ZrPt3Se6Te2 (P3m1)

This crystal was derived from HfPt3Se6Te2 (P3m1; itself made from PtSe2 by substitution) by replacing Hf by Zr.

Structure relaxed by r2SCAN+D3(BJ) in the program VASP. Also run on that structure: the hybrid HSE06+D3(BJ) (VASP). Relaxed separately: rev-vdW-DF2 (VASP).

Computing times, on virtual CPUs of a shared Intel Xeon server
Method | k-points | One run
r2SCAN+D3(BJ) (VASP) | 9×9×2 | 3 min on 4 CPUs
rev-vdW-DF2 (VASP) | 9×9×2 | 2.7 min on 8 CPUs
SCAN+rVV10 (VASP) | 9×9×2 | 3.1 min on 12 CPUs
HSE06+D3(BJ) (VASP) | 8×8×2 | 27 min on 16 CPUs
HSE12 (VASP) | 5×5×1 | 9.9 min on 16 CPUs
One run is the wall time to compute the 12-atom cell from scratch, at fixed geometry with those k-points, plus any analysis of its bands, orbitals and charges, which differs between methods. HSE06+D3(BJ) (VASP) takes its exact exchange from every second k-point along each axis.

HSE06+D3(BJ) tends to make a metal's bands too wide and its moments too large, so a GGA is often nearer to measurement. The density of states is a broadened average over interpolated bands, and can be 20% or more from the value at the Fermi level itself.

data_ZrPt3Se6Te2
_symmetry_space_group_name_H-M 'P3m1'
_symmetry_Int_Tables_number 156
_cell_length_a 3.819
_cell_length_b 3.819
_cell_length_c 21.984
_cell_angle_alpha 90
_cell_angle_beta 90
_cell_angle_gamma 120
loop_
_atom_site_label
_atom_site_fract_x
_atom_site_fract_y
_atom_site_fract_z
Se1 0.6667 0.3333 0.1771
Se2 0.3333 0.6667 0.0469
Se3 0.3333 0.6667 0.3192
Se4 0.6667 0.3333 0.6897
Se5 0.3333 0.6667 0.5805
Se6 0.3333 0.6667 0.8036
Te1 0.6667 0.3333 0.4565
Te2 0.6667 0.3333 0.9232
Zr1 0 0 0.2476
Pt1 0 0 0.9872
Pt2 0 0 0.5218
Pt3 0 0 0.7469

Method | Formation energy (eV/atom) | Volume per atom (Å³) | Density of states within 0.4 eV of E_F (states/eV per atom)
r2SCAN+D3(BJ) | −0.707 | 23.14 | 0.27
HSE06+D3(BJ) | n/a | n/a | 0.19
rev-vdW-DF2 | −0.605 | 23.05 | 0.33

It has no band gap in r2SCAN+D3(BJ), and the states at the Fermi level are mainly Pt d and Se p. It has none in HSE06+D3(BJ) either.